Relaxed structures: ScSbSe2Te

In a sheet of ScSbSe2Te, one Te atom in 6 (next to 3 Sb) was replaced by S or As. All runs used one cell of 30 atoms, in which the atoms and the in-plane lattice relaxed.

A sheet of ScSbSe2Te, relaxed in r2SCAN:
30
Lattice="2.0022 10.6627 0 -8.005 -0.0007 0 0 0 20.1569" pbc="T T F"
Se -6.002 8.18 6.569
Se -2 8.18 6.569
Se -6.005 1.176 6.715
Se -2.003 1.176 6.715
Se -4 4.657 6.785
Se 0.003 4.657 6.785
Sb -4.001 9.412 7.91
Sb 0.002 9.412 7.91
Sc -4.003 2.365 8.07
Sc -0.001 2.365 8.07
Sc -6.003 5.812 8.105
Sc -2.001 5.812 8.105
Se -4 6.903 9.704
Se 0.003 6.903 9.704
Se -6.003 3.493 9.776
Se -2.001 3.493 9.776
Se -4.001 0.269 9.934
Se 0.001 0.269 9.934
Sc -6.003 1.34 11.397
Sc -2.001 1.34 11.397
Sb -6.005 8.331 11.713
Sb -2.002 8.331 11.713
Sb -4.003 4.73 11.853
Sb -0.001 4.73 11.853
Te -4.003 2.307 13.32
Te 0 2.307 13.32
Te -4.002 9.653 13.291
Te 0.001 9.653 13.291
Te -6.004 6.03 13.519
Te -2.002 6.03 13.519

A sheet of ScSbSe2Te, relaxed in PBEsol:
30
Lattice="1.9783 10.5057 0 -7.9065 -0.0012 0 0 0 20.1569" pbc="T T F"
Se -5.927 8.027 6.594
Se -1.974 8.028 6.594
Se -5.932 1.184 6.748
Se -1.979 1.185 6.748
Se -3.95 4.601 6.804
Se 0.004 4.601 6.804
Sb -3.951 9.265 7.954
Sb 0.003 9.265 7.954
Sc -3.954 2.34 8.1
Sc -0.001 2.34 8.1
Sc -5.929 5.732 8.126
Sc -1.976 5.732 8.126
Se -3.949 6.82 9.738
Se 0.004 6.82 9.738
Se -5.93 3.469 9.793
Se -1.976 3.47 9.793
Se -3.952 0.218 9.893
Se 0.002 0.219 9.893
Sc -5.929 1.311 11.358
Sc -1.976 1.311 11.358
Sb -5.931 8.21 11.679
Sb -1.977 8.21 11.679
Sb -3.954 4.658 11.828
Sb 0 4.659 11.828
Te -3.954 2.223 13.275
Te 0 2.224 13.275
Te -3.952 9.548 13.263
Te 0.001 9.549 13.263
Te -5.931 5.945 13.508
Te -1.977 5.945 13.508

S substituting for Te (next to 3 Sb) in a sheet of ScSbSe2Te, 1 in 6, relaxed in r2SCAN:
30
Lattice="1.9901 10.5968 0 -7.9592 -0.0002 0 0 0 20.1569" pbc="T T F"
Se -5.968 8.138 6.552
Se -1.99 8.132 6.555
Se -5.971 1.187 6.724
Se -1.992 1.188 6.724
Se -3.975 4.618 6.771
Se -0.001 4.614 6.774
Sb -3.977 9.357 7.911
Sb -0.001 9.358 7.912
Sc -0.003 2.349 8.099
Sc -3.979 2.354 8.097
Sc -5.969 5.777 8.089
Sc -1.99 5.774 8.096
Se -3.981 6.865 9.69
Se 0.005 6.869 9.685
Se -5.971 3.472 9.799
Se -1.988 3.497 9.823
Se -0.006 0.246 9.966
Se -3.972 0.267 9.963
Sc -5.975 1.307 11.441
Sc -1.983 1.337 11.448
Sb -5.971 8.202 11.702
Sb -4.019 4.735 11.846
Sb 0.038 4.741 11.843
Sb -1.989 8.283 11.773
S -5.97 5.977 13.099
Te -4.01 9.545 13.337
Te 0.03 9.557 13.336
Te -3.997 2.324 13.353
Te 0.018 2.339 13.354
Te -1.99 5.991 13.557

S substituting for Te (next to 3 Sb) in a sheet of ScSbSe2Te, 1 in 6, relaxed in PBEsol:
30
Lattice="1.9663 10.4424 0 -7.8622 -0.0006 0 0 0 20.1569" pbc="T T F"
Se -5.894 7.984 6.578
Se -1.965 7.981 6.577
Se -5.9 1.196 6.756
Se -1.968 1.197 6.754
Se -3.927 4.564 6.789
Se 0.002 4.557 6.793
Sb -3.928 9.214 7.953
Sb 0 9.213 7.951
Sc -3.93 2.331 8.125
Sc -0.004 2.324 8.131
Sc -5.896 5.696 8.116
Sc -1.965 5.695 8.118
Se -3.925 6.783 9.726
Se 0 6.787 9.72
Se -5.897 3.447 9.813
Se -1.965 3.473 9.838
Se -3.924 0.216 9.918
Se -0.005 0.193 9.924
Sc -5.903 1.279 11.399
Sc -1.958 1.308 11.404
Sb -5.899 8.092 11.682
Sb -1.965 8.164 11.722
Sb -3.968 4.664 11.833
Sb 0.036 4.67 11.828
S -5.898 5.892 13.104
Te -3.945 2.236 13.308
Te 0.014 2.253 13.309
Te -3.955 9.449 13.305
Te 0.025 9.464 13.304
Te -1.965 5.912 13.545

As substituting for Te (next to 3 Sb) in a sheet of ScSbSe2Te, 1 in 6, relaxed in r2SCAN:
30
Lattice="1.9655 10.6646 0 -7.8568 -0.001 0 0 0 20.1569" pbc="T T F"
Se -1.964 8.146 6.542
Se -5.887 8.152 6.53
Se -5.891 1.142 6.691
Se -1.967 1.132 6.667
Se -3.933 4.629 6.723
Se 0.013 4.629 6.73
Sb -3.929 9.398 7.886
Sb 0.006 9.394 7.88
Sc -3.914 2.371 8.056
Sc -0.015 2.359 8.068
Sc -5.892 5.777 8.092
Sc -1.961 5.752 8.093
Se -1.97 3.456 9.715
Se -3.918 6.87 9.68
Se -0.001 6.875 9.676
Se -5.883 3.496 9.788
Se 0.002 0.29 9.933
Se -3.927 0.259 9.954
Sc -5.904 1.343 11.375
Sc -1.953 1.36 11.358
Sb -1.966 8.358 11.742
Sb -5.895 8.173 11.785
Sb -4.001 4.847 11.963
Sb 0.068 4.854 11.969
Te -3.952 9.686 13.292
Te 0.024 9.693 13.286
Te -3.947 2.355 13.4
Te 0.01 2.371 13.404
As -5.892 6.05 13.43
Te -1.967 6.121 13.615

As substituting for Te (next to 3 Sb) in a sheet of ScSbSe2Te, 1 in 6, relaxed in PBEsol:
30
Lattice="1.9364 10.5163 0 -7.7363 -0.0017 0 0 0 20.1569" pbc="T T F"
Se -5.796 8 6.553
Se -1.934 7.996 6.564
Se -5.803 1.148 6.724
Se -1.938 1.138 6.701
Se -3.873 4.567 6.735
Se 0.015 4.564 6.743
Sb -3.869 9.257 7.931
Sb 0.007 9.254 7.924
Sc -3.855 2.349 8.089
Sc -0.015 2.335 8.103
Sc -5.802 5.7 8.11
Sc -1.93 5.678 8.106
Se -1.939 3.446 9.75
Se -3.854 6.79 9.714
Se -0.005 6.794 9.71
Se -5.795 3.477 9.809
Se -3.866 0.215 9.912
Se 0.001 0.231 9.906
Sc -5.812 1.315 11.338
Sc -1.924 1.333 11.323
Sb -1.934 8.241 11.696
Sb -5.802 8.066 11.751
Sb -3.937 4.773 11.934
Sb 0.068 4.781 11.936
Te -3.888 9.602 13.266
Te 0.024 9.612 13.259
Te -3.881 2.276 13.356
Te 0.007 2.293 13.359
As -5.802 5.974 13.427
Te -1.936 6.046 13.593
